Relaxed structures: Ti2TaNi2Al11

One point defect at a time was put into Ti2TaNi2Al11: Al vacancy (site 7 of 7); Ni vacancy (next to 12 Al); Ti-on-Ni antisite (next to 12 Al). The perfect cell has 32 atoms. Its lattice was held, and the atoms relaxed.

A neutral Al vacancy (site 7 of 7) in Ti2TaNi2Al11 (P4mm), 32-atom cell, relaxed in PBE (VASP):
{"group": "I4mm", "cell": {"a": 5.515, "c": 31.736}, "sites": [["Al", "2a", 0, 0, 0.9408], ["Al", "4b", 0, 0.5, 0.1857], ["Al", "4b", 0, 0.5, 0.3168], ["Al", "8c", 0.243, 0.243, 0.4955], ["Al", "8c", 0.2441, 0.2441, 0.3834], ["Al", "8c", 0.2495, 0.2495, 0.119], ["Al", "8c", 0.2499, 0.2499, 0.2505], ["Ni", "4b", 0, 0.5, 0.0655], ["Ni", "4b", 0, 0.5, 0.4371], ["Ta", "2a", 0, 0, 0.0577], ["Ta", "2a", 0, 0, 0.5582], ["Ti", "2a", 0, 0, 0.1855], ["Ti", "2a", 0, 0, 0.3146], ["Ti", "2a", 0, 0, 0.6854], ["Ti", "2a", 0, 0, 0.814]]}

A neutral Ni vacancy (next to 12 Al) in Ti2TaNi2Al11 (P4mm), 32-atom cell, relaxed in PBE (VASP):
{"group": "I4mm", "cell": {"a": 5.515, "c": 31.736}, "sites": [["Al", "2a", 0, 0, 0.1857], ["Al", "2a", 0, 0, 0.3131], ["Al", "2a", 0, 0, 0.6856], ["Al", "2a", 0, 0, 0.8145], ["Al", "4b", 0, 0.5, 0.4403], ["Al", "8c", 0.2487, 0.2487, 0.0013], ["Al", "8c", 0.249, 0.249, 0.121], ["Al", "8c", 0.2494, 0.2494, 0.3784], ["Al", "8c", 0.2499, 0.2499, 0.749], ["Ni", "2a", 0, 0, 0.0635], ["Ni", "2a", 0, 0, 0.5674], ["Ni", "2a", 0, 0, 0.9369], ["Ta", "4b", 0, 0.5, 0.0616], ["Ti", "4b", 0, 0.5, 0.1855], ["Ti", "4b", 0, 0.5, 0.3113]]}

A neutral Ti-on-Ni antisite (next to 12 Al) in Ti2TaNi2Al11 (P4mm), 32-atom cell, relaxed in PBE (VASP):
{"group": "I4mm", "cell": {"a": 5.515, "c": 31.736}, "sites": [["Al", "2a", 0, 0, 0.1856], ["Al", "2a", 0, 0, 0.3129], ["Al", "2a", 0, 0, 0.6859], ["Al", "2a", 0, 0, 0.8133], ["Al", "4b", 0, 0.5, 0.4407], ["Al", "8c", 0.248, 0.248, 0.0032], ["Al", "8c", 0.2495, 0.2495, 0.3765], ["Al", "8c", 0.2497, 0.2497, 0.1218], ["Al", "8c", 0.2498, 0.2498, 0.2483], ["Ni", "2a", 0, 0, 0.066], ["Ni", "2a", 0, 0, 0.5634], ["Ni", "2a", 0, 0, 0.936], ["Ta", "4b", 0, 0.5, 0.0639], ["Ti", "2a", 0, 0, 0.4392], ["Ti", "4b", 0, 0.5, 0.1857], ["Ti", "4b", 0, 0.5, 0.3088]]}
